Crystal record: K3ScCl6 (R-3)

The starting structure is a calculated one from the Open Quantum Materials Database.

How was it computed?
HSE06: hybrid DFT (our DFT code), gave the structure
r2SCAN: meta-GGA DFT (our DFT code), relaxed for itself
MACE-MPA-0: machine-learned potential, relaxed for itself
revTPSS: meta-GGA DFT (VASP), at the HSE06 geometry

Computing times, on virtual CPUs of a shared AMD EPYC server
Method | k-points | One run
HSE06 (our DFT code) | 4×4×4 | 53 s on 2 CPUs
r2SCAN (our DFT code) | 4×4×4 | 30 s on 1 CPU
revTPSS (VASP) | 4×4×4 | not given
mTASK (VASP) | 4×4×4 | not given
HSE12 (our DFT code) | 2×2×2 | 43 s on 1 CPU
HSE06+BSE (VASP) | 4×4×4 | not given
MACE-MPA-0 | n/a | under 1 s on 1 CPU
One run is the wall time to compute the 10-atom cell from scratch, at fixed geometry with those k-points, plus any analysis of its bands, orbitals and charges, which differs between methods. Semilocal runs correct the energies, forces and stresses of HSE12 (our DFT code) for a coarse k-mesh, and a single run's time leaves them out. The time of a method with +BSE in its name includes its semilocal bands and screening, but not the run whose gap it borrows.

Where are the atoms?
The crystal is trigonal, R-3 (No. 148, hexagonal axes), with a = 7.727 Å, c = 18.093 Å. Its sites are Cl 18f (0.0522, 0.4262, 0.2470); K 3a (0, 0, 0), 6c (0, 0, 0.2758); Sc 3b (0, 0, 1/2). K has 6 Cl at 3.11 to 3.30 Å; Sc has 6 Cl at 2.50 Å.

What does the calculation predict?
Property | Method and value
Band gap (eV) | HSE06 gives 5.85, r2SCAN gives 4.67, revTPSS gives 4.47
Formation energy (eV/atom) | HSE06 gives −2.228, r2SCAN gives −2.361, MACE-MPA-0 gives −2.177
Volume per atom (Å³) | HSE06 gives 31.18, r2SCAN gives 30.41, MACE-MPA-0 gives 31.78
Bulk modulus (GPa) | MACE-MPA-0 gives 16
Shear modulus (GPa) | MACE-MPA-0 gives 7
Debye temperature from elasticity (K) | MACE-MPA-0 gives 194
Highest TO phonon at Γ (cm⁻¹) | HSE06 gives 282, r2SCAN gives 287, MACE-MPA-0 gives 268

In HSE06 the gap is nearly direct. LDA in the program VASP disagrees on the volume per atom, giving 27.63 Å³. Excitons were added by the Bethe-Salpeter equation (HSE06+BSE, in VASP), on PBEsol bands moved rigidly to the gap of HSE06. In tests, such excitons' binding energies lay up to 35% above those of published calculations. The ions are held still. In a polar crystal their screening weakens the real binding, at times severalfold if it is well under 1 eV. The equation's k-mesh and limited bands can put its refractive index 5% off, or 10% near the absorption edge. HSE06's gap is often 1 to 3 eV too narrow in a wide-gap crystal, and about 1 eV in a thin film, which puts the excitons too low by as much, and an index up to 15% too high. In HSE06+BSE, the lowest direct exciton's binding energy is 2.35 eV, the lowest bright exciton's energy is 3.90 eV and the mean refractive index at 589 nm is 1.76. The binding energy counts from the smallest direct gap, and that exciton is dark or weak.

What is known of its stability?
At 0 K, HSE06 finds no imaginary vibration at the zone centre.